Relaxed structures: CaV2O5

In CaV2O5, every V atom was replaced by Mn, Nb or Mo. Each began in the structure of CaV2O5, and the atoms and the lattice relaxed within its symmetry.

CaMn2O5 (Pmmn), spin-polarized, relaxed in PBEsol:
{"group": "Pmmn", "origin": 2, "cell": {"a": 3.633, "b": 11.284, "c": 4.396}, "sites": [["Ca", "2a", 0.25, 0.25, 0.0696], ["Mn", "4e", 0.25, 0.5958, 0.4476], ["O", "2b", 0.25, 0.75, 0.565], ["O", "4e", 0.25, 0.0759, 0.4604], ["O", "4e", 0.25, 0.6221, 0.0675]]}

CaNb2O5 (Pmmn), unstable to distortion according to a learned potential, relaxed in PBEsol:
{"group": "Pmmn", "origin": 2, "cell": {"a": 3.63, "b": 12.171, "c": 4.899}, "sites": [["Ca", "2a", 0.25, 0.25, 0.0783], ["Nb", "4e", 0.25, 0.5927, 0.4683], ["O", "2b", 0.25, 0.75, 0.6051], ["O", "4e", 0.25, 0.0838, 0.3624], ["O", "4e", 0.25, 0.6343, 0.1158]]}

CaMo2O5 (P21/m), relaxed in PBEsol:
{"group": "P2_1/m", "cell": {"a": 5.237, "b": 3.306, "c": 11.774, "beta": 90.03}, "sites": [["Ca", "2e", 0.0632, 0.75, 0.7496], ["Mo", "2e", 0.4694, 0.75, 0.4118], ["Mo", "2e", 0.4697, 0.75, 0.0887], ["O", "2e", 0.1502, 0.75, 0.3611], ["O", "2e", 0.1503, 0.75, 0.1385], ["O", "2e", 0.3152, 0.75, 0.58], ["O", "2e", 0.3166, 0.75, 0.9197], ["O", "2e", 0.39, 0.25, 0.7501]]}

CaMo2O5 (Pmmn), held on the lattice of CaV2O5, relaxed in PBEsol:
{"group": "Pmmn", "origin": 2, "cell": {"a": 3.556, "b": 11.273, "c": 4.883}, "sites": [["Ca", "2a", 0.25, 0.25, 0.1699], ["Mo", "4e", 0.25, 0.5967, 0.3411], ["O", "2b", 0.25, 0.75, 0.5335], ["O", "4e", 0.25, 0.0724, 0.4836], ["O", "4e", 0.25, 0.6144, 0.9814]]}

CaMo2O5 (Pmmn), held on the lattice of CaV2O5, relaxed in r2SCAN:
{"group": "Pmmn", "origin": 2, "cell": {"a": 3.569, "b": 11.315, "c": 4.933}, "sites": [["Ca", "2a", 0.25, 0.25, 0.1845], ["Mo", "4e", 0.25, 0.5948, 0.3364], ["O", "2b", 0.25, 0.75, 0.53], ["O", "4e", 0.25, 0.0739, 0.4805], ["O", "4e", 0.25, 0.6143, 0.9848]]}
